Relaxed structures: Ca2MoO5

Biaxial strain was applied to Ca2MoO5 in the (001) plane. Positive strain is tensile. Indices refer to the conventional cell of the ordered crystal (C2). The atoms and the rest of the lattice relaxed, so that the only stress is the imposed one.

Ca2MoO5 (C2), relaxed in PBEsol (Quantum ESPRESSO):
{"group": "C2", "cell": {"a": 10.393, "b": 4.276, "c": 6.432, "beta": 124.27}, "sites": [["Ca", "4c", 0.1948, 0.9995, 0.7429], ["Mo", "2a", 0, 0.0649, 0], ["O", "2a", 0, 0.4801, 0], ["O", "4c", 0.0456, 0.9798, 0.3197], ["O", "4c", 0.2135, 0.9984, 0.1269]]}

Ca2MoO5 (C2), relaxed in r2SCAN (VASP):
{"group": "C2", "cell": {"a": 10.434, "b": 4.346, "c": 6.471, "beta": 124.39}, "sites": [["Ca", "4c", 0.1966, 0.0019, 0.7429], ["Mo", "2a", 0, 0.066, 0], ["O", "2a", 0, 0.4746, 0], ["O", "4c", 0.0457, 0.9777, 0.3178], ["O", "4c", 0.2133, 0.0003, 0.1271]]}

Ca2MoO5 (C2), -0.75% biaxial strain in the (001) plane, relaxed in HSE06 (VASP):
{"group": "C2", "cell": {"a": 10.409, "b": 4.324, "c": 6.451, "beta": 124.12}, "sites": [["Ca", "4c", 0.1954, 0.0009, 0.7416], ["Mo", "2a", 0, 0.0668, 0], ["O", "2a", 0, 0.4726, 0], ["O", "4c", 0.0451, 0.9805, 0.3161], ["O", "4c", 0.2115, 0.999, 0.126]]}

Ca2MoO5 (C2), -0.75% biaxial strain in the (001) plane, relaxed in PBEsol (Quantum ESPRESSO):
{"group": "C2", "cell": {"a": 10.315, "b": 4.244, "c": 6.441, "beta": 123.94}, "sites": [["Ca", "4c", 0.1946, 0.9993, 0.7412], ["Mo", "2a", 0, 0.0634, 0], ["O", "2a", 0, 0.4823, 0], ["O", "4c", 0.0464, 0.9801, 0.3196], ["O", "4c", 0.214, 0.9979, 0.1248]]}

Ca2MoO5 (C2), -0.75% biaxial strain in the (001) plane, relaxed in r2SCAN (VASP):
{"group": "C2", "cell": {"a": 10.355, "b": 4.314, "c": 6.48, "beta": 124.05}, "sites": [["Ca", "4c", 0.1963, 0.0017, 0.7412], ["Mo", "2a", 0, 0.0648, 0], ["O", "2a", 0, 0.4767, 0], ["O", "4c", 0.0465, 0.9781, 0.3178], ["O", "4c", 0.2138, 0.9997, 0.1249]]}

Ca2MoO5 (C2), -1.5% biaxial strain in the (001) plane, relaxed in HSE06 (VASP):
{"group": "C2", "cell": {"a": 10.33, "b": 4.291, "c": 6.46, "beta": 123.79}, "sites": [["Ca", "4c", 0.1952, 0.0007, 0.74], ["Mo", "2a", 0, 0.0656, 0], ["O", "2a", 0, 0.4749, 0], ["O", "4c", 0.0458, 0.9809, 0.3161], ["O", "4c", 0.212, 0.9984, 0.1241]]}

Ca2MoO5 (C2), -1.5% biaxial strain in the (001) plane, relaxed in PBEsol (Quantum ESPRESSO):
{"group": "C2", "cell": {"a": 10.237, "b": 4.212, "c": 6.45, "beta": 123.6}, "sites": [["Ca", "4c", 0.1944, 0.9992, 0.7395], ["Mo", "2a", 0, 0.0619, 0], ["O", "2a", 0, 0.4845, 0], ["O", "4c", 0.0471, 0.9805, 0.3196], ["O", "4c", 0.2145, 0.9974, 0.1227]]}

Ca2MoO5 (C2), -1.5% biaxial strain in the (001) plane, relaxed in r2SCAN (VASP):
{"group": "C2", "cell": {"a": 10.277, "b": 4.281, "c": 6.489, "beta": 123.7}, "sites": [["Ca", "4c", 0.1961, 0.0015, 0.7395], ["Mo", "2a", 0, 0.0635, 0], ["O", "2a", 0, 0.4789, 0], ["O", "4c", 0.0472, 0.9784, 0.3178], ["O", "4c", 0.2143, 0.9991, 0.1227]]}

Ca2MoO5 (C2), -2.25% biaxial strain in the (001) plane, relaxed in HSE06 (VASP):
{"group": "C2", "cell": {"a": 10.251, "b": 4.259, "c": 6.469, "beta": 123.46}, "sites": [["Ca", "4c", 0.195, 0.0004, 0.7383], ["Mo", "2a", 0, 0.0643, 0], ["O", "2a", 0, 0.4771, 0], ["O", "4c", 0.0465, 0.9813, 0.3161], ["O", "4c", 0.2125, 0.9977, 0.122]]}

Ca2MoO5 (C2), -2.25% biaxial strain in the (001) plane, relaxed in PBEsol (Quantum ESPRESSO):
{"group": "C2", "cell": {"a": 10.159, "b": 4.18, "c": 6.461, "beta": 123.26}, "sites": [["Ca", "4c", 0.1943, 0.999, 0.7377], ["Mo", "2a", 0, 0.0603, 0], ["O", "2a", 0, 0.4866, 0], ["O", "4c", 0.0479, 0.9808, 0.3197], ["O", "4c", 0.2151, 0.9969, 0.1205]]}

Ca2MoO5 (C2), -2.25% biaxial strain in the (001) plane, relaxed in r2SCAN (VASP):
{"group": "C2", "cell": {"a": 10.199, "b": 4.249, "c": 6.5, "beta": 123.35}, "sites": [["Ca", "4c", 0.1959, 0.0013, 0.7376], ["Mo", "2a", 0, 0.062, 0], ["O", "2a", 0, 0.481, 0], ["O", "4c", 0.048, 0.9788, 0.3178], ["O", "4c", 0.2148, 0.9986, 0.1205]]}

Ca2MoO5 (C2), -2.25% biaxial strain in the (001) plane, other dimensions held, relaxed in HSE06 (VASP):
{"group": "C2", "cell": {"a": 10.251, "b": 4.259, "c": 6.396, "beta": 123.83}, "sites": [["Ca", "4c", 0.1962, 0.0026, 0.7398], ["Mo", "2a", 0, 0.0644, 0], ["O", "2a", 0, 0.4774, 0], ["O", "4c", 0.046, 0.9761, 0.3174], ["O", "4c", 0.2137, 0.0006, 0.1258]]}

Ca2MoO5 (C2), -2.25% biaxial strain in the (001) plane, other dimensions held, relaxed in PBEsol (Quantum ESPRESSO):
{"group": "C2", "cell": {"a": 10.16, "b": 4.18, "c": 6.387, "beta": 123.67}, "sites": [["Ca", "4c", 0.1955, 0.0015, 0.7392], ["Mo", "2a", 0, 0.0603, 0], ["O", "2a", 0, 0.4868, 0], ["O", "4c", 0.0474, 0.975, 0.321], ["O", "4c", 0.2163, 0.0001, 0.1243]]}

Ca2MoO5 (C2), -2.25% biaxial strain in the (001) plane, other dimensions held, relaxed in r2SCAN (VASP):
{"group": "C2", "cell": {"a": 10.199, "b": 4.249, "c": 6.425, "beta": 123.79}, "sites": [["Ca", "4c", 0.1971, 0.0039, 0.7392], ["Mo", "2a", 0, 0.062, 0], ["O", "2a", 0, 0.4812, 0], ["O", "4c", 0.0475, 0.9727, 0.3191], ["O", "4c", 0.2161, 0.002, 0.1246]]}
